Monoclinic NbTa2W8 from first principles

This crystal was built from TiTa2W8 (C2/m) by replacing Ti by Nb.

r2SCAN: meta-GGA DFT, gave the structure
HSE06: hybrid DFT, relaxed for itself
PBEsol: plane-wave DFT, relaxed for itself
PET-MAD-S 1.6: machine-learned potential, relaxed for itself

Computing times, on virtual CPUs of a shared AMD EPYC server
Method | k-points | One run
r2SCAN | 10×5×10 | 2.1 min on 2 CPUs
PBEsol | 10×5×10 | 2.3 min on 1 CPU
r2SCAN+SOC | 10×5×10 | 2.1 min on 6 CPUs
HSE06 | 10×5×10 | 90 s on 16 CPUs
HISS | 10×5×10 | 93 s on 16 CPUs
PET-MAD-S 1.6 | n/a | under 1 s on 1 CPU
One run is the wall time to compute the 11-atom cell from scratch, at fixed geometry with those k-points, plus any analysis of its bands, orbitals and charges, which differs between methods.

HSE06 tends to make a metal's bands too wide and its moments too large, so a GGA is often nearer to measurement. The density of states is a broadened average over interpolated bands, and can be 20% or more from the value at the Fermi level itself.

Property | r2SCAN | HSE06 | PBEsol | PET-MAD-S 1.6
Formation energy (eV/atom) | −0.073 | −0.075 | −0.076 | −0.050
Volume per atom (Å³) | 16.37 | 16.28 | 16.11 | 16.45
Bulk modulus (GPa) | 284 | n/a | 288 | 206
Density of states within 0.4 eV of E_F (states/eV per atom) | 0.41 | 0.35 | 0.42 | n/a
Shear modulus (GPa) | 126 | n/a | 128 | 102
Debye temperature from elasticity (K) | 349 | n/a | 351 | 314
Highest phonon at Γ (cm⁻¹) | n/a | n/a | 254 | 222

It has no band gap in r2SCAN. It has none in HSE06 or HISS either.

At 0 K, PBEsol finds no imaginary vibration at the zone centre.

The crystal is monoclinic (C2/m). Its primitive cell in POSCAR format:
NbTa2W8
1.0
0 3.1922 0
-1.9053 0 6.9087
8.1601 -1.5961 0.0105
Nb Ta W
1 2 8
Direct
0 0 0
0.2731 0.3596 0.5461
0.7269 0.6404 0.4539
0.0894 0.4531 0.1789
0.9106 0.5469 0.8211
0.1809 0.9121 0.3618
0.8191 0.0879 0.6382
0.364 0.8188 0.7281
0.636 0.1812 0.2719
0.4542 0.2763 0.9084
0.5458 0.7237 0.0916